Computed properties of RhFeP2 (P21/m)

This crystal was built from RuFeP2 (P21/m) by replacing Ru by Rh.

PBEsol: plane-wave DFT (VASP), gave the structure
PET-OMat-S: machine-learned potential, relaxed for itself

Computing times, on virtual CPUs of a shared Intel Xeon server
Method | k-points | One run
PBEsol (VASP) | 7×12×6 | not given
r2SCAN (VASP) | 7×12×6 | not given
PET-OMat-S | n/a | under 1 s on 1 CPU
PBEsol+DMFT (w2dynamics) | 10×8×6 | 13 min on 8 CPUs
One run is the wall time to compute the 8-atom cell from scratch, at fixed geometry with those k-points, plus any analysis of its bands, orbitals and charges, which differs between methods. DMFT's k-points and times are for primitive cells, which can have fewer atoms, and one run covers its bands and all the iterations of its loop.

The properties listed below are for a state with no moment on Fe. The formation energy's elemental references include orthorhombic P. The density of states is a broadened average over interpolated bands, and can be 20% or more from the value at the Fermi level itself.

Method | Formation energy (eV/atom) | Volume per atom (Å³) | Bulk modulus (GPa) | Density of states at E_F (states/eV per atom)
PBEsol | −0.760 | 12.25 | n/a | 0.25
PET-OMat-S | −0.642 | 12.63 | 198 | n/a

It has no band gap in PBEsol, and the states at the Fermi level are mainly Fe d and Rh d. Dynamical mean-field theory (PBEsol+DMFT in w2dynamics; U = 6.6 eV and J = 0.82 eV on Fe d; U = 4.5 eV and J = 0.67 eV on Rh d; a static U of 2 eV on P p) describes the paramagnet at 600 K. Such results depend on U and J, and some true Mott insulators stay metals. The paramagnet is a Fermi liquid. It has a mass enhancement of 1.2 and no large unscreened d moment.

At 0 K, PET-OMat-S finds no imaginary vibration in a supercell of 32 atoms.

data_RhFeP2
_symmetry_space_group_name_H-M 'P21/m'
_symmetry_Int_Tables_number 11
_cell_length_a 5.197
_cell_length_b 3.302
_cell_length_c 5.712
_cell_angle_alpha 90
_cell_angle_beta 90.54
_cell_angle_gamma 90
loop_
_atom_site_label
_atom_site_fract_x
_atom_site_fract_y
_atom_site_fract_z
P1 0.7153 0.25 0.0788
P2 0.1657 0.25 0.4203
Fe1 0.0011 0.25 0.7997
Rh1 0.4975 0.25 0.7045